Relaxed structures: Ru5Pt4

Films of Ru5Pt4 with (001) faces were cut to different thicknesses. Each has the bulk's composition, and bare surfaces. The in-plane lattice was held at the bulk's, and all atoms relaxed.

The (001) surface of Ru5Pt4 (I4/mmm), 3.8 Å film, relaxed in r2SCAN:
18
Lattice="8.1809 0 0 0 8.1809 0 0 0 14.9093" pbc="T T F"
Pt 4.09 1.326 6.409
Pt 1.326 4.09 6.409
Pt 6.855 4.09 6.409
Pt 4.09 6.855 6.409
Ru 4.09 4.09 6.503
Ru 1.317 1.317 6.802
Ru 6.864 1.317 6.802
Ru 1.317 6.864 6.802
Ru 6.864 6.864 6.802
Ru 2.773 2.773 8.107
Ru 5.408 2.773 8.107
Ru 2.773 5.408 8.107
Ru 5.408 5.408 8.107
Ru 0 0 8.406
Pt 2.764 0 8.501
Pt 5.417 0 8.501
Pt 0 2.764 8.501
Pt 0 5.417 8.501

The (001) surface of Ru5Pt4 (I4/mmm), 3.8 Å film, relaxed in PBEsol:
18
Lattice="8.1373 0 0 0 8.1373 0 0 0 14.9093" pbc="T T F"
Pt 4.069 1.325 6.432
Pt 1.325 4.069 6.432
Pt 6.812 4.069 6.432
Pt 4.069 6.812 6.432
Ru 4.069 4.069 6.527
Ru 1.315 1.315 6.776
Ru 6.822 1.315 6.776
Ru 1.315 6.822 6.776
Ru 6.822 6.822 6.776
Ru 2.753 2.753 8.133
Ru 5.384 2.753 8.133
Ru 2.753 5.384 8.133
Ru 5.384 5.384 8.133
Ru 0 0 8.382
Pt 2.744 0 8.477
Pt 5.394 0 8.477
Pt 0 2.744 8.477
Pt 0 5.394 8.477

The (001) surface of Ru5Pt4 (I4/mmm), 5.7 Å film, relaxed in r2SCAN:
27
Lattice="8.1809 0 0 0 8.1809 0 0 0 16.8186" pbc="T T F"
Pt 4.09 1.387 6.537
Pt 1.387 4.09 6.537
Pt 6.794 4.09 6.537
Pt 4.09 6.794 6.537
Ru 1.301 1.301 6.575
Ru 6.88 1.301 6.575
Ru 4.09 4.09 6.637
Ru 1.301 6.88 6.575
Ru 6.88 6.88 6.575
Ru 0 0 8.409
Pt 2.664 0 8.409
Pt 5.517 0 8.409
Pt 0 2.664 8.409
Ru 2.773 2.773 8.409
Ru 5.408 2.773 8.409
Ru 2.773 5.408 8.409
Ru 5.408 5.408 8.409
Pt 0 5.517 8.409
Ru 1.301 1.301 10.244
Ru 6.88 1.301 10.244
Ru 4.09 4.09 10.182
Ru 1.301 6.88 10.244
Ru 6.88 6.88 10.244
Pt 4.09 1.387 10.281
Pt 1.387 4.09 10.281
Pt 6.794 4.09 10.281
Pt 4.09 6.794 10.281

The (001) surface of Ru5Pt4 (I4/mmm), 5.7 Å film, relaxed in PBEsol:
27
Lattice="8.1373 0 0 0 8.1373 0 0 0 16.8186" pbc="T T F"
Pt 4.069 1.379 6.547
Pt 1.379 4.069 6.547
Pt 6.758 4.069 6.547
Pt 4.069 6.758 6.547
Ru 1.301 1.301 6.583
Ru 6.837 1.301 6.583
Ru 4.069 4.069 6.64
Ru 1.301 6.837 6.583
Ru 6.837 6.837 6.583
Ru 0 0 8.409
Pt 2.652 0 8.409
Pt 5.485 0 8.409
Pt 0 2.652 8.409
Ru 2.754 2.754 8.409
Ru 5.383 2.754 8.409
Ru 2.754 5.383 8.409
Ru 5.383 5.383 8.409
Pt 0 5.485 8.409
Ru 1.301 1.301 10.235
Ru 6.837 1.301 10.235
Ru 4.069 4.069 10.179
Ru 1.301 6.837 10.235
Ru 6.837 6.837 10.235
Pt 4.069 1.379 10.272
Pt 1.379 4.069 10.272
Pt 6.758 4.069 10.272
Pt 4.069 6.758 10.272

The (001) surface of Ru5Pt4 (I4/mmm), 7.6 Å film, relaxed in r2SCAN:
36
Lattice="8.1809 0 0 0 8.1809 0 0 0 18.7279" pbc="T T F"
Pt 4.09 1.334 6.491
Pt 1.334 4.09 6.491
Pt 6.847 4.09 6.491
Pt 4.09 6.847 6.491
Ru 1.315 1.315 6.617
Ru 6.866 1.315 6.617
Ru 4.09 4.09 6.574
Ru 1.315 6.866 6.617
Ru 6.866 6.866 6.617
Ru 2.77 2.77 8.23
Ru 5.411 2.77 8.23
Ru 2.77 5.411 8.23
Ru 5.411 5.411 8.23
Ru 0 0 8.328
Pt 2.631 0 8.481
Pt 5.55 0 8.481
Pt 0 2.631 8.481
Pt 0 5.55 8.481
Pt 4.09 1.46 10.247
Pt 1.46 4.09 10.247
Pt 6.721 4.09 10.247
Pt 4.09 6.721 10.247
Ru 4.09 4.09 10.4
Ru 1.321 1.321 10.498
Ru 6.86 1.321 10.498
Ru 1.321 6.86 10.498
Ru 6.86 6.86 10.498
Ru 2.776 2.776 12.111
Ru 5.405 2.776 12.111
Ru 2.776 5.405 12.111
Ru 5.405 5.405 12.111
Ru 0 0 12.154
Pt 2.756 0 12.237
Pt 5.425 0 12.237
Pt 0 2.756 12.237
Pt 0 5.425 12.237

The (001) surface of Ru5Pt4 (I4/mmm), 7.6 Å film, relaxed in PBEsol:
36
Lattice="8.1373 0 0 0 8.1373 0 0 0 18.7279" pbc="T T F"
Pt 4.069 1.334 6.514
Pt 1.334 4.069 6.514
Pt 6.804 4.069 6.514
Pt 4.069 6.804 6.514
Ru 1.311 1.311 6.622
Ru 6.827 1.311 6.622
Ru 4.069 4.069 6.591
Ru 1.311 6.827 6.622
Ru 6.827 6.827 6.622
Ru 0 0 8.349
Ru 2.752 2.752 8.261
Ru 5.385 2.752 8.261
Ru 2.752 5.385 8.261
Ru 5.385 5.385 8.261
Pt 2.623 0 8.472
Pt 5.514 0 8.472
Pt 0 2.623 8.472
Pt 0 5.514 8.472
Pt 4.069 1.445 10.256
Pt 1.445 4.069 10.256
Pt 6.692 4.069 10.256
Pt 4.069 6.692 10.256
Ru 4.069 4.069 10.379
Ru 1.317 1.317 10.467
Ru 6.821 1.317 10.467
Ru 1.317 6.821 10.467
Ru 6.821 6.821 10.467
Ru 0 0 12.137
Ru 2.758 2.758 12.106
Ru 5.379 2.758 12.106
Ru 2.758 5.379 12.106
Ru 5.379 5.379 12.106
Pt 2.735 0 12.214
Pt 5.402 0 12.214
Pt 0 2.735 12.214
Pt 0 5.402 12.214
